Relaxed structures: ZrNbSe4

A uniaxial stress strained ZrNbSe4 along [001]. Positive strain is tensile. The atoms and the rest of the lattice relaxed, so that the only stress is the imposed one.

ZrNbSe4 (P2/m), -3% uniaxial strain along [001], relaxed in r2SCAN+rVV10 (VASP):
{"group": "P2/m", "cell": {"a": 6.12, "b": 3.648, "c": 6.248, "beta": 90.62}, "sites": [["Nb", "1e", 0.5, 0.5, 0], ["Se", "2m", 0.3405, 0, 0.7403], ["Se", "2n", 0.1743, 0.5, 0.2634], ["Zr", "1a", 0, 0, 0]]}

ZrNbSe4 (P2/m), -3% uniaxial strain along [001], relaxed in rev-vdW-DF2 (VASP):
{"group": "P2/m", "cell": {"a": 6.066, "b": 3.618, "c": 6.199, "beta": 90.66}, "sites": [["Nb", "1e", 0.5, 0.5, 0], ["Se", "2m", 0.3404, 0, 0.7334], ["Se", "2n", 0.1738, 0.5, 0.2704], ["Zr", "1a", 0, 0, 0]]}

ZrNbSe4 (P2/m), -1.5% uniaxial strain along [001], relaxed in r2SCAN+rVV10 (VASP):
{"group": "P2/m", "cell": {"a": 6.215, "b": 3.636, "c": 6.231, "beta": 90.17}, "sites": [["Nb", "1e", 0.5, 0.5, 0], ["Se", "2m", 0.341, 0, 0.741], ["Se", "2n", 0.1744, 0.5, 0.2626], ["Zr", "1a", 0, 0, 0]]}

ZrNbSe4 (P2/m), -1.5% uniaxial strain along [001], relaxed in rev-vdW-DF2 (VASP):
{"group": "P2/m", "cell": {"a": 6.16, "b": 3.606, "c": 6.176, "beta": 90.24}, "sites": [["Nb", "1e", 0.5, 0.5, 0], ["Se", "2m", 0.3408, 0, 0.7339], ["Se", "2n", 0.174, 0.5, 0.2698], ["Zr", "1a", 0, 0, 0]]}

ZrNbSe4 (P2/m), +1.5% uniaxial strain along [001], relaxed in r2SCAN+rVV10 (VASP):
{"group": "P2/m", "cell": {"a": 6.194, "b": 3.615, "c": 6.404, "beta": 90.53}, "sites": [["Nb", "1f", 0, 0.5, 0.5], ["Se", "2m", 0.2576, 0, 0.3413], ["Se", "2n", 0.2611, 0.5, 0.8249], ["Zr", "1a", 0, 0, 0]]}

ZrNbSe4 (P2/m), +1.5% uniaxial strain along [001], relaxed in rev-vdW-DF2 (VASP):
{"group": "P2/m", "cell": {"a": 6.141, "b": 3.586, "c": 6.348, "beta": 90.4}, "sites": [["Nb", "1f", 0, 0.5, 0.5], ["Se", "2m", 0.2646, 0, 0.3409], ["Se", "2n", 0.268, 0.5, 0.8248], ["Zr", "1a", 0, 0, 0]]}

ZrNbSe4 (P2/m), +3% uniaxial strain along [001], relaxed in r2SCAN+rVV10 (VASP):
{"group": "P2/m", "cell": {"a": 6.174, "b": 3.606, "c": 6.499, "beta": 90.79}, "sites": [["Nb", "1f", 0, 0.5, 0.5], ["Se", "2m", 0.2569, 0, 0.3412], ["Se", "2n", 0.2603, 0.5, 0.8244], ["Zr", "1a", 0, 0, 0]]}

ZrNbSe4 (P2/m), +3% uniaxial strain along [001], relaxed in rev-vdW-DF2 (VASP):
{"group": "P2/m", "cell": {"a": 6.122, "b": 3.577, "c": 6.441, "beta": 90.64}, "sites": [["Nb", "1f", 0, 0.5, 0.5], ["Se", "2m", 0.2639, 0, 0.3408], ["Se", "2n", 0.2672, 0.5, 0.8241], ["Zr", "1a", 0, 0, 0]]}

ZrNbSe4 (P2/m), +3% uniaxial strain along [001], other dimensions held, relaxed in r2SCAN+rVV10 (VASP):
{"group": "P2/m", "cell": {"a": 6.213, "b": 3.624, "c": 6.499, "beta": 90.21}, "sites": [["Nb", "1f", 0, 0.5, 0.5], ["Se", "2m", 0.255, 0, 0.3393], ["Se", "2n", 0.2582, 0.5, 0.8225], ["Zr", "1a", 0, 0, 0]]}

ZrNbSe4 (P2/m), +3% uniaxial strain along [001], other dimensions held, relaxed in rev-vdW-DF2 (VASP):
{"group": "P2/m", "cell": {"a": 6.159, "b": 3.595, "c": 6.442, "beta": 90.13}, "sites": [["Nb", "1f", 0, 0.5, 0.5], ["Se", "2m", 0.2619, 0, 0.3391], ["Se", "2n", 0.2652, 0.5, 0.8224], ["Zr", "1a", 0, 0, 0]]}
